Relaxed structures: HfSnS4

In HfSnS4, one S atom in 16 (next to 1 Hf and 2 Sn) was replaced by P or Sb. All runs used one cell of 24 atoms, in which the atoms and the lattice relaxed.

P substituting for S (next to 1 Hf and 2 Sn) in HfSnS4 (Imma), 1 in 16, spin-polarized, relaxed in PBE (VASP):
24
Lattice="-7.2778 0 -0.0551 0 -7.4674 0 0.0814 0 10.8243" pbc="T T T"
Sn -3.615 -3.734 0.088
S -5.468 -1.867 0.076
S -1.884 -1.867 0.126
Sn -3.615 0.001 0.088
Hf -5.513 -1.867 2.582
S -3.678 -3.646 2.727
S -3.678 -0.088 2.727
S -0.05 -3.651 2.759
Hf -1.881 -1.867 2.82
S -0.05 -0.082 2.759
S -5.424 -5.601 5.247
S -5.517 -1.867 5.245
Sn -0.006 -3.72 5.407
S -1.832 -1.867 5.379
Sn -0.006 -0.014 5.407
S -1.74 -5.601 5.542
Hf -5.302 -5.601 7.721
S -7.131 -7.372 7.983
S -7.131 -3.829 7.983
S -3.532 -7.354 8.146
S -3.532 -3.847 8.146
Hf -1.689 -5.601 8.227
P -5.257 -5.601 10.533
S -1.631 -5.601 10.742

P substituting for S (next to 1 Hf and 2 Sn) in HfSnS4 (Imma), 1 in 16, spin-polarized, relaxed in r2SCAN (VASP):
24
Lattice="-7.2684 0 -0.0592 0 -7.3815 0 0.0887 0 10.669" pbc="T T T"
Sn -3.614 -3.691 0.068
S -5.432 -1.845 0.07
S -1.878 -1.845 0.077
Sn -3.614 0.001 0.068
Hf -5.451 -1.845 2.583
S -3.627 -3.613 2.684
S -0.005 -3.621 2.713
Hf -1.829 -1.845 2.728
S -3.627 -0.077 2.684
S -0.005 -0.069 2.713
S -5.431 -5.536 5.193
S -5.504 -1.845 5.207
Sn 0 -3.678 5.33
S -1.797 -1.845 5.29
Sn 0 -0.013 5.33
S -1.73 -5.536 5.417
Hf -5.347 -5.536 7.665
S -7.164 -7.303 7.868
S -7.164 -3.769 7.868
S -3.558 -7.287 8.026
S -3.558 -3.785 8.026
Hf -1.734 -5.536 8.07
P -5.25 -5.536 10.443
S -1.66 -5.536 10.589

Sb substituting for S (next to 1 Hf and 2 Sn) in HfSnS4 (Imma), 1 in 16, relaxed in PBE (VASP):
24
Lattice="-7.4076 0 0.1034 0 -7.7231 0 -0.1523 0 11.4043" pbc="T T T"
Sn -3.83 -3.759 0.31
S -1.989 -1.931 0.346
Sn -3.83 -0.102 0.31
S -5.786 -1.931 0.468
S -0.116 -3.735 2.872
Hf -5.618 -1.931 2.935
Hf -2.021 -1.931 2.904
S -0.116 -0.127 2.872
S -3.81 -3.705 2.987
S -3.81 -0.156 2.987
Sn -0.081 -3.811 5.377
Sn -0.081 -0.051 5.377
S -1.882 -1.931 5.51
S -5.692 -1.931 5.593
S -5.595 -5.792 5.67
S -1.687 -5.792 6.054
Hf -5.268 -5.792 8.042
S -3.581 -7.524 8.539
S -3.581 -4.061 8.539
Hf -1.873 -5.792 8.619
S -7.05 -7.425 9.047
S -7.05 -4.16 9.047
Sb -6.901 -5.792 10.963
S -1.906 -5.792 11.218

Sb substituting for S (next to 1 Hf and 2 Sn) in HfSnS4 (Imma), 1 in 16, relaxed in r2SCAN (VASP):
24
Lattice="-7.3914 0 0.1231 0 -7.5418 0 -0.185 0 11.2149" pbc="T T T"
Sn -3.841 -3.701 0.286
S -2.02 -1.885 0.312
Sn -3.841 -0.07 0.286
S -5.774 -1.885 0.459
S -0.121 -3.675 2.836
S -0.121 -0.095 2.836
S -3.803 -3.649 2.944
Hf -5.602 -1.885 2.914
Hf -2.022 -1.885 2.861
S -3.803 -0.121 2.944
Sn -7.477 -3.73 5.441
Sn -7.477 -0.041 5.441
S -1.88 -1.885 5.462
S -5.594 -5.656 5.573
S -5.676 -1.885 5.553
S -1.72 -5.656 5.913
Hf -5.273 -5.656 7.935
S -3.594 -7.382 8.392
S -3.594 -3.931 8.392
Hf -1.891 -5.656 8.475
S -7.071 -7.277 8.909
S -7.071 -4.035 8.909
Sb -6.921 -5.656 10.836
S -1.93 -5.656 11.055
